Relaxed structures: Ca5Ir3O12

In Ca5Ir3O12, one Ir atom in 6 was replaced by Fe, Co or Pb. All runs used one cell of 40 atoms, in which the atoms and the lattice relaxed.

Fe substituting for Ir in Ca5Ir3O12 (P-62m), 1 in 6, spin-polarized, relaxed in r2SCAN:
{"group": "Amm2", "cell": {"a": 6.41, "b": 16.061, "c": 9.432}, "sites": [["Ca", "4c", 0.2505, 0, 0.2868], ["Ca", "8f", 0.2483, 0.1642, 0.5033], ["Ca", "8f", 0.2488, 0.1405, 0.8575], ["Fe", "2a", 0, 0, 0.6648], ["Ir", "2b", 0.5, 0, 0.6676], ["Ir", "4d", 0, 0.167, 0.1655], ["Ir", "4e", 0.5, 0.1674, 0.165], ["O", "4c", 0.2572, 0, 0.536], ["O", "4c", 0.2612, 0, 0.8032], ["O", "4d", 0, 0.1035, 0.3419], ["O", "4d", 0, 0.114, 0.6766], ["O", "4d", 0, 0.2233, 0.9825], ["O", "4e", 0.5, 0.1047, 0.3405], ["O", "4e", 0.5, 0.1201, 0.6749], ["O", "4e", 0.5, 0.2228, 0.9825], ["O", "8f", 0.25, 0.2328, 0.2276], ["O", "8f", 0.2502, 0.0998, 0.1008]]}

Fe substituting for Ir in Ca5Ir3O12 (P-62m), 1 in 6, spin-polarized, relaxed in PBEsol:
{"group": "Amm2", "cell": {"a": 6.383, "b": 15.925, "c": 9.388}, "sites": [["Ca", "4c", 0.2509, 0, 0.288], ["Ca", "8f", 0.2488, 0.1643, 0.5027], ["Ca", "8f", 0.249, 0.1407, 0.8577], ["Fe", "2a", 0, 0, 0.6643], ["Ir", "2b", 0.5, 0, 0.6685], ["Ir", "4d", 0, 0.1669, 0.1653], ["Ir", "4e", 0.5, 0.1672, 0.1647], ["O", "4c", 0.2562, 0, 0.5377], ["O", "4c", 0.2605, 0, 0.804], ["O", "4d", 0, 0.1027, 0.3432], ["O", "4d", 0, 0.1144, 0.6767], ["O", "4d", 0, 0.2235, 0.98], ["O", "4e", 0.5, 0.1038, 0.3428], ["O", "4e", 0.5, 0.1212, 0.6756], ["O", "4e", 0.5, 0.2234, 0.9795], ["O", "8f", 0.2497, 0.2323, 0.2263], ["O", "8f", 0.2499, 0.1, 0.1014]]}

Fe substituting for Ir in Ca5Ir3O12 (P-62m), 1 in 6, spin-polarized, relaxed in HSE06 (doubtful):
{"group": "Amm2", "cell": {"a": 6.388, "b": 16.094, "c": 9.451}, "sites": [["Ca", "4c", 0.2488, 0, 0.2867], ["Ca", "8f", 0.2469, 0.1642, 0.5036], ["Ca", "8f", 0.248, 0.1405, 0.8575], ["Fe", "2a", 0, 0, 0.6656], ["Ir", "2b", 0.5, 0, 0.6669], ["Ir", "4d", 0, 0.167, 0.1655], ["Ir", "4e", 0.5, 0.1677, 0.1654], ["O", "4c", 0.2589, 0, 0.5357], ["O", "4c", 0.2608, 0, 0.8015], ["O", "4d", 0, 0.1042, 0.3413], ["O", "4d", 0, 0.1131, 0.6765], ["O", "4d", 0, 0.2231, 0.9837], ["O", "4e", 0.5, 0.1058, 0.3372], ["O", "4e", 0.5, 0.1187, 0.6747], ["O", "4e", 0.5, 0.2216, 0.9859], ["O", "8f", 0.2515, 0.2329, 0.2274], ["O", "8f", 0.2517, 0.1005, 0.1014]]}

Co substituting for Ir in Ca5Ir3O12 (P-62m), 1 in 6, spin-polarized, relaxed in r2SCAN:
{"group": "Amm2", "cell": {"a": 6.422, "b": 16.032, "c": 9.436}, "sites": [["Ca", "4c", 0.2495, 0, 0.2866], ["Ca", "8f", 0.2509, 0.1404, 0.8576], ["Ca", "8f", 0.2514, 0.1638, 0.5035], ["Co", "2b", 0.5, 0, 0.665], ["Ir", "2a", 0, 0, 0.6679], ["Ir", "4d", 0, 0.1676, 0.1647], ["Ir", "4e", 0.5, 0.1671, 0.1654], ["O", "4c", 0.2283, 0, 0.8051], ["O", "4c", 0.2347, 0, 0.535], ["O", "4d", 0, 0.1051, 0.3399], ["O", "4d", 0, 0.1209, 0.6748], ["O", "4d", 0, 0.2229, 0.9822], ["O", "4e", 0.5, 0.1035, 0.3418], ["O", "4e", 0.5, 0.1124, 0.6773], ["O", "4e", 0.5, 0.2235, 0.9825], ["O", "8f", 0.2497, 0.1, 0.1008], ["O", "8f", 0.2502, 0.2331, 0.2271]]}

Co substituting for Ir in Ca5Ir3O12 (P-62m), 1 in 6, spin-polarized, relaxed in PBEsol:
{"group": "Amm2", "cell": {"a": 6.389, "b": 15.883, "c": 9.397}, "sites": [["Ca", "4c", 0.2507, 0, 0.2881], ["Ca", "8f", 0.2489, 0.1636, 0.503], ["Ca", "8f", 0.2491, 0.1405, 0.858], ["Co", "2a", 0, 0, 0.6662], ["Ir", "2b", 0.5, 0, 0.668], ["Ir", "4d", 0, 0.1672, 0.1651], ["Ir", "4e", 0.5, 0.1675, 0.1644], ["O", "4c", 0.2607, 0, 0.5369], ["O", "4c", 0.2665, 0, 0.8044], ["O", "4d", 0, 0.1029, 0.3429], ["O", "4d", 0, 0.113, 0.6775], ["O", "4d", 0, 0.2238, 0.98], ["O", "4e", 0.5, 0.1041, 0.3423], ["O", "4e", 0.5, 0.1218, 0.6756], ["O", "4e", 0.5, 0.2235, 0.9794], ["O", "8f", 0.2496, 0.2327, 0.2258], ["O", "8f", 0.25, 0.1001, 0.1014]]}

Co substituting for Ir in Ca5Ir3O12 (P-62m), 1 in 6, spin-polarized, relaxed in HSE06 (doubtful):
{"group": "Amm2", "cell": {"a": 6.404, "b": 16.136, "c": 9.431}, "sites": [["Ca", "4c", 0.2491, 0, 0.2854], ["Ca", "8f", 0.2466, 0.1644, 0.5039], ["Ca", "8f", 0.2479, 0.1412, 0.8567], ["Co", "2a", 0, 0, 0.6623], ["Ir", "2b", 0.5, 0, 0.6685], ["Ir", "4d", 0, 0.1668, 0.1657], ["Ir", "4e", 0.5, 0.1676, 0.1651], ["O", "4c", 0.2725, 0, 0.5344], ["O", "4c", 0.2795, 0, 0.805], ["O", "4d", 0, 0.1035, 0.3417], ["O", "4d", 0, 0.1125, 0.6781], ["O", "4d", 0, 0.2232, 0.9841], ["O", "4e", 0.5, 0.1058, 0.3365], ["O", "4e", 0.5, 0.1196, 0.6742], ["O", "4e", 0.5, 0.2218, 0.9857], ["O", "8f", 0.2514, 0.1007, 0.1009], ["O", "8f", 0.2516, 0.2322, 0.2279]]}

Pb substituting for Ir in Ca5Ir3O12 (P-62m), 1 in 6, relaxed in r2SCAN:
{"group": "Amm2", "cell": {"a": 6.454, "b": 16.371, "c": 9.392}, "sites": [["Ca", "4c", 0.2481, 0, 0.2826], ["Ca", "8f", 0.2489, 0.144, 0.858], ["Ca", "8f", 0.2504, 0.1671, 0.4977], ["Ir", "2a", 0, 0, 0.6698], ["Ir", "4d", 0, 0.1671, 0.1663], ["Ir", "4e", 0.5, 0.1668, 0.1677], ["O", "4c", 0.224, 0, 0.5282], ["O", "4c", 0.2273, 0, 0.8124], ["O", "4d", 0, 0.1026, 0.3402], ["O", "4d", 0, 0.1186, 0.6746], ["O", "4d", 0, 0.2239, 0.9811], ["O", "4e", 0.5, 0.1008, 0.3444], ["O", "4e", 0.5, 0.1301, 0.6775], ["O", "4e", 0.5, 0.2225, 0.9824], ["O", "8f", 0.2489, 0.2287, 0.2312], ["O", "8f", 0.2507, 0.1025, 0.1013], ["Pb", "2b", 0.5, 0, 0.6621]]}

Pb substituting for Ir in Ca5Ir3O12 (P-62m), 1 in 6, relaxed in PBEsol:
{"group": "Amm2", "cell": {"a": 6.441, "b": 16.297, "c": 9.332}, "sites": [["Ca", "4c", 0.2481, 0, 0.2826], ["Ca", "8f", 0.2489, 0.1444, 0.8576], ["Ca", "8f", 0.2504, 0.1672, 0.4978], ["Ir", "2a", 0, 0, 0.6704], ["Ir", "4d", 0, 0.1667, 0.166], ["Ir", "4e", 0.5, 0.1663, 0.1675], ["O", "4c", 0.2222, 0, 0.5279], ["O", "4c", 0.2261, 0, 0.8136], ["O", "4d", 0, 0.102, 0.341], ["O", "4d", 0, 0.1193, 0.6749], ["O", "4d", 0, 0.2243, 0.9802], ["O", "4e", 0.5, 0.1002, 0.3454], ["O", "4e", 0.5, 0.1316, 0.6778], ["O", "4e", 0.5, 0.2227, 0.9818], ["O", "8f", 0.249, 0.2282, 0.2312], ["O", "8f", 0.2506, 0.1023, 0.1009], ["Pb", "2b", 0.5, 0, 0.6622]]}

Pb substituting for Ir in Ca5Ir3O12 (P-62m), 1 in 6, relaxed in HSE06:
{"group": "Amm2", "cell": {"a": 6.407, "b": 16.388, "c": 9.443}, "sites": [["Ca", "4c", 0.2493, 0, 0.2839], ["Ca", "8f", 0.2494, 0.1433, 0.8587], ["Ca", "8f", 0.2509, 0.1664, 0.4975], ["Ir", "2a", 0, 0, 0.6699], ["Ir", "4d", 0, 0.1686, 0.167], ["Ir", "4e", 0.5, 0.1682, 0.1683], ["O", "4c", 0.2271, 0, 0.5299], ["O", "4c", 0.2295, 0, 0.8104], ["O", "4d", 0, 0.1026, 0.3366], ["O", "4d", 0, 0.1175, 0.6736], ["O", "4d", 0, 0.2226, 0.9817], ["O", "4e", 0.5, 0.1023, 0.3429], ["O", "4e", 0.5, 0.1287, 0.6776], ["O", "4e", 0.5, 0.2226, 0.9837], ["O", "8f", 0.2488, 0.229, 0.2298], ["O", "8f", 0.2516, 0.1042, 0.1031], ["Pb", "2b", 0.5, 0, 0.6625]]}
